Relaxed structures: W2Mo2S5Te3

One point defect at a time was put into W2Mo2S5Te3: Te vacancy (site 1 of 3); W vacancy (next to 3 S and 3 Te); O interstitial. The perfect cell has 48 atoms. Its lattice was held, and the atoms relaxed.

A neutral Te vacancy (site 1 of 3) in W2Mo2S5Te3 (P3m1), 48-atom cell, spin-polarized, relaxed in r2SCAN+rVV10:
{"group": "P3m1", "cell": {"a": 6.6, "c": 26.132}, "sites": [["Mo", "1a", 0, 0, 0.1172], ["Mo", "1b", "1/3", "2/3", 0.862], ["Mo", "3d", 0.0001, 0.5, 0.1172], ["Mo", "3d", 0.3333, "1/6", 0.862], ["S", "1a", 0, 0, 0.3127], ["S", "1a", 0, 0, 0.8054], ["S", "1b", "1/3", "2/3", 0.0604], ["S", "1b", "1/3", "2/3", 0.5726], ["S", "1b", "1/3", "2/3", 0.689], ["S", "3d", 0, 0.5, 0.8054], ["S", "3d", 0.3327, 0.1664, 0.5725], ["S", "3d", 0.3332, 0.1666, 0.0604], ["S", "3d", 0.3335, 0.1667, 0.689], ["S", "3d", 0.5041, 0.0083, 0.3179], ["Te", "1a", 0, 0, 0.9354], ["Te", "1b", "1/3", "2/3", 0.1906], ["Te", "3d", 0.002, 0.501, 0.4465], ["Te", "3d", 0.3336, 0.1668, 0.1905], ["Te", "3d", 0.5, 0, 0.9354], ["W", "1a", 0, 0, 0.6308], ["W", "1b", "1/3", "2/3", 0.373], ["W", "3d", 0.312, 0.156, 0.3736], ["W", "3d", 0.5, 0.0001, 0.6307]]}

A neutral Te vacancy (site 1 of 3) in W2Mo2S5Te3 (P3m1), 48-atom cell, spin-polarized, relaxed in rVV10:
{"group": "P3m1", "cell": {"a": 6.701, "c": 26.22}, "sites": [["Mo", "1a", 0, 0, 0.117], ["Mo", "1b", "1/3", "2/3", 0.8615], ["Mo", "3d", 0.0001, 0.5001, 0.1169], ["Mo", "3d", 0.3333, 0.1667, 0.8615], ["S", "1a", 0, 0, 0.3119], ["S", "1a", 0, 0, 0.8045], ["S", "1b", "1/3", "2/3", 0.0597], ["S", "1b", "1/3", "2/3", 0.5721], ["S", "1b", "1/3", "2/3", 0.6895], ["S", "3d", 0, 0.5, 0.8045], ["S", "3d", 0.3327, 0.1663, 0.572], ["S", "3d", 0.3333, 0.1666, 0.0597], ["S", "3d", 0.3335, 0.1667, 0.6896], ["S", "3d", 0.5042, 0.0084, 0.3178], ["Te", "1a", 0, 0, 0.9359], ["Te", "1b", "1/3", "2/3", 0.1914], ["Te", "3d", 0.0017, 0.5009, 0.4478], ["Te", "3d", 0.3337, 0.1668, 0.1913], ["Te", "3d", 0.5, 0, 0.9359], ["W", "1a", 0, 0, 0.6308], ["W", "1b", "1/3", "2/3", 0.3733], ["W", "3d", 0.3103, 0.1552, 0.3739], ["W", "3d", 0.5001, 0.0001, 0.6307]]}

A neutral W vacancy (next to 3 S and 3 Te) in W2Mo2S5Te3 (P3m1), 48-atom cell, relaxed in r2SCAN+rVV10:
{"group": "P3m1", "cell": {"a": 6.6, "c": 26.132}, "sites": [["Mo", "1a", 0, 0, 0.8632], ["Mo", "1c", "2/3", "1/3", 0.1173], ["Mo", "3d", 0, 0.5, 0.8632], ["Mo", "3d", 0.1669, 0.3338, 0.1171], ["S", "1a", 0, 0, 0.0603], ["S", "1a", 0, 0, 0.575], ["S", "1a", 0, 0, 0.6913], ["S", "1c", "2/3", "1/3", 0.3158], ["S", "1c", "2/3", "1/3", 0.8067], ["S", "3d", 0.0003, 0.5001, 0.6914], ["S", "3d", 0.1549, 0.3098, 0.314], ["S", "3d", 0.1667, 0.3333, 0.8067], ["S", "3d", 0.5002, 0.0004, 0.0604], ["S", "3d", 0.5004, 0.0008, 0.575], ["Te", "1a", 0, 0, 0.19], ["Te", "1c", "2/3", "1/3", 0.431], ["Te", "1c", "2/3", "1/3", 0.9366], ["Te", "3d", 0.0003, 0.5002, 0.1906], ["Te", "3d", 0.1667, 0.3334, 0.9366], ["Te", "3d", 0.1686, 0.3372, 0.449], ["W", "1c", "2/3", "1/3", 0.6333], ["W", "3d", 0.0454, 0.5227, 0.3649], ["W", "3d", 0.1668, 0.3335, 0.6331]]}

A neutral W vacancy (next to 3 S and 3 Te) in W2Mo2S5Te3 (P3m1), 48-atom cell, relaxed in rVV10:
{"group": "P3m1", "cell": {"a": 6.701, "c": 26.22}, "sites": [["Mo", "1a", 0, 0, 0.8628], ["Mo", "1c", "2/3", "1/3", 0.1168], ["Mo", "3d", 0, 0.5, 0.8627], ["Mo", "3d", 0.1669, 0.3338, 0.1165], ["S", "1a", 0, 0, 0.0594], ["S", "1a", 0, 0, 0.5747], ["S", "1a", 0, 0, 0.6921], ["S", "1c", "2/3", "1/3", 0.3154], ["S", "1c", "2/3", "1/3", 0.8058], ["S", "3d", 0.0003, 0.5001, 0.6921], ["S", "3d", 0.1545, 0.3091, 0.3138], ["S", "3d", 0.1666, 0.3333, 0.8059], ["S", "3d", 0.5002, 0.0004, 0.0594], ["S", "3d", 0.5005, 0.0009, 0.5746], ["Te", "1a", 0, 0, 0.1905], ["Te", "1c", "2/3", "1/3", 0.432], ["Te", "1c", "2/3", "1/3", 0.9372], ["Te", "3d", 0.0003, 0.5002, 0.1911], ["Te", "3d", 0.1667, 0.3334, 0.9372], ["Te", "3d", 0.1684, 0.3368, 0.4505], ["W", "1c", "2/3", "1/3", 0.6335], ["W", "3d", 0.0461, 0.5231, 0.365], ["W", "3d", 0.1668, 0.3336, 0.6333]]}

A neutral O interstitial in W2Mo2S5Te3 (P3m1), 48-atom cell, relaxed in r2SCAN+rVV10 (doubtful: the cells may differ in a second way, such as a distortion that only some of them made, so their differences needn't come from the stated change):
{"group": "P3m1", "cell": {"a": 6.6, "c": 26.132}, "sites": [["Mo", "1c", "2/3", "1/3", 0.1132], ["Mo", "1c", "2/3", "1/3", 0.8655], ["Mo", "3d", 0.1665, 0.3331, 0.1131], ["Mo", "3d", 0.1667, 0.3333, 0.8655], ["O", "1c", "2/3", "1/3", 0.4013], ["S", "1a", 0, 0, 0.0567], ["S", "1b", "1/3", "2/3", 0.8091], ["S", "1c", "2/3", "1/3", 0.2983], ["S", "1c", "2/3", "1/3", 0.5879], ["S", "1c", "2/3", "1/3", 0.7002], ["S", "3d", 0.1658, 0.3316, 0.584], ["S", "3d", 0.1676, 0.3352, 0.701], ["S", "3d", 0.1691, 0.3381, 0.3054], ["S", "3d", 0.3334, 0.1667, 0.809], ["S", "3d", 0.5001, 0.0002, 0.0567], ["Te", "1a", 0, 0, 0.1864], ["Te", "1b", "1/3", "2/3", 0.9384], ["Te", "1c", "2/3", "1/3", 0.4962], ["Te", "3d", 0.0008, 0.5004, 0.1861], ["Te", "3d", 0.1682, 0.3363, 0.4344], ["Te", "3d", 0.3333, 0.1667, 0.9384], ["W", "1a", 0, 0, 0.3619], ["W", "1b", "1/3", "2/3", 0.6419], ["W", "3d", 0.3276, 0.1638, 0.643], ["W", "3d", 0.5092, 0.0185, 0.3603]]}

A neutral O interstitial in W2Mo2S5Te3 (P3m1), 48-atom cell, relaxed in rVV10 (doubtful: the cells may differ in a second way, such as a distortion that only some of them made, so their differences needn't come from the stated change):
{"group": "P3m1", "cell": {"a": 6.701, "c": 26.22}, "sites": [["Mo", "1c", "2/3", "1/3", 0.1126], ["Mo", "1c", "2/3", "1/3", 0.8655], ["Mo", "3d", 0.1665, 0.333, 0.1124], ["Mo", "3d", 0.1666, 0.3333, 0.8655], ["O", "1c", "2/3", "1/3", 0.4014], ["S", "1a", 0, 0, 0.0556], ["S", "1b", "1/3", "2/3", 0.8087], ["S", "1c", "2/3", "1/3", 0.2974], ["S", "1c", "2/3", "1/3", 0.5884], ["S", "1c", "2/3", "1/3", 0.7013], ["S", "3d", 0.1656, 0.3313, 0.5839], ["S", "3d", 0.1678, 0.3355, 0.702], ["S", "3d", 0.169, 0.338, 0.3047], ["S", "3d", 0.3334, 0.1667, 0.8086], ["S", "3d", 0.5001, 0.0002, 0.0557], ["Te", "1a", 0, 0, 0.1867], ["Te", "1b", "1/3", "2/3", 0.9393], ["Te", "1c", "2/3", "1/3", 0.4954], ["Te", "3d", 0.0009, 0.5004, 0.1864], ["Te", "3d", 0.1683, 0.3366, 0.4354], ["Te", "3d", 0.3333, 0.1667, 0.9393], ["W", "1a", 0, 0, 0.3618], ["W", "1b", "1/3", "2/3", 0.6422], ["W", "3d", 0.327, 0.1635, 0.6436], ["W", "3d", 0.5091, 0.0182, 0.3599]]}
